Tetragonal Nb4CoAs from first principles

The starting structure is a calculated one from the Alexandria database (agm002144187).

r2SCAN: meta-GGA DFT (our DFT code), gave the structure
HSE06: hybrid DFT (our DFT code), at the r2SCAN geometry
PBEsol: plane-wave DFT (our DFT code), relaxed for itself
SevenNet-l3i5: machine-learned potential, relaxed for itself

Computing times, on virtual CPUs of a shared AMD EPYC server
Method | k-points | One run
r2SCAN (our DFT code) | 5×5×6 | 69 s on 1 CPU
r2SCAN (VASP) | 5×5×6 | not given
PBEsol (our DFT code) | 5×5×6 | 33 s on 1 CPU
rMS-RPBEl (VASP) | 5×5×6 | not given
r2SCAN+rVV10 (our DFT code) | 5×5×6 | 53 s on 2 CPUs
HSE06 (our DFT code) | 5×5×6 | 85 s on 6 CPUs
SevenNet-l3i5 | n/a | under 1 s on 1 CPU
PBEsol+DMFT (w2dynamics) | 8×6×6 | not given
One run is the wall time to compute the 12-atom cell from scratch, at fixed geometry with those k-points, plus any analysis of its bands, orbitals and charges, which differs between methods. DMFT's k-points and times are for primitive cells, which can have fewer atoms, and one run covers its bands and all the iterations of its loop.

The properties listed below are for a state with no moment on Co. HSE06 tends to make a metal's bands too wide and its moments too large, so a GGA is often nearer to measurement. The density of states is a broadened average over interpolated bands, and can be 20% or more from the value at the Fermi level itself.

Property | r2SCAN | HSE06 | PBEsol | SevenNet-l3i5
Formation energy (eV/atom) | −0.318 | n/a | −0.341 | −0.303
Volume per atom (Å³) | 16.31 | n/a | 15.94 | 16.67
Bulk modulus (GPa) | n/a | n/a | 201 | 210
Density of states within 0.4 eV of E_F (states/eV per atom) | 0.74 | 0.49 | 0.83 | n/a
Shear modulus (GPa) | n/a | n/a | 100 | 28
Debye temperature from elasticity (K) | n/a | n/a | 445 | 241
Highest phonon at Γ (cm⁻¹) | n/a | n/a | 316 | 325

It has no band gap in r2SCAN, and the states at the Fermi level are mainly Nb d. It has none in HSE06 either. Dynamical mean-field theory (PBEsol+DMFT in w2dynamics; U = 7.3 eV and J = 0.88 eV on Co d; U = 3 eV and J = 0.48 eV on Nb d; a static U of 2 eV on As p) describes the paramagnet at 600 K. Such results depend on U and J, and some true Mott insulators stay metals. The paramagnet is a Fermi liquid. It has a mass enhancement of 1.2 and no large unscreened d moment.

At 0 K, PBEsol finds no imaginary vibration at the zone centre.

The crystal is tetragonal (P4/mcc). Its primitive cell in extended XYZ format, in Å:
12
Lattice="6.2083 0 0 0 6.2083 0 0 0 5.0787" pbc="T T T"
Co 0 0 1.27
Co 0 0 3.809
As 3.104 3.104 1.27
As 3.104 3.104 3.809
Nb 0.919 2.042 0
Nb 5.29 4.166 0
Nb 4.166 0.919 0
Nb 2.042 5.29 0
Nb 0.919 4.166 2.539
Nb 5.29 2.042 2.539
Nb 4.166 5.29 2.539
Nb 2.042 0.919 2.539